Relaxed structures: K2CeCu2S4

In K2CeCu2S4, a fraction x of the Cu atoms was replaced by Ag. Every composition used one cell of 9 atoms with 2 of these sites, and the atoms and the lattice relaxed.

K2CeCu2S4 (C2/m), relaxed in r2SCAN (VASP):
{"group": "C2/m", "cell": {"a": 14.405, "b": 3.967, "c": 7.542, "beta": 110.06}, "sites": [["Ce", "2a", 0, 0, 0], ["Cu", "4i", 0.1801, 0.5, 0.9856], ["K", "4i", 0.1363, 0, 0.5624], ["S", "4i", 0.0223, 0.5, 0.7646], ["S", "4i", 0.2012, 0, 0.1708]]}

K2CeCuAgS4 (Cm), relaxed in PBEsol (VASP):
{"group": "Cm", "cell": {"a": 14.518, "b": 3.997, "c": 7.497, "beta": 109.76}, "sites": [["Ag", "2a", 0.3202, 0, 0.0167], ["Ce", "2a", 0.4977, 0.5, 0.9966], ["Cu", "2a", 0.1761, 0.5, 0.9939], ["K", "2a", 0.1359, 0, 0.5656], ["K", "2a", 0.3642, 0.5, 0.4332], ["S", "2a", 0.0237, 0.5, 0.7691], ["S", "2a", 0.1938, 0, 0.1763], ["S", "2a", 0.2988, 0.5, 0.8056], ["S", "2a", 0.4897, 0, 0.2429]]}

K2CeAg2S4 (C2/m), relaxed in PBEsol (VASP):
{"group": "C2/m", "cell": {"a": 14.706, "b": 4.084, "c": 7.546, "beta": 110.12}, "sites": [["Ag", "4i", 0.1784, 0.5, 0.9835], ["Ce", "2a", 0, 0, 0], ["K", "4i", 0.1359, 0, 0.5677], ["S", "4i", 0.0096, 0.5, 0.761], ["S", "4i", 0.1953, 0, 0.1945]]}
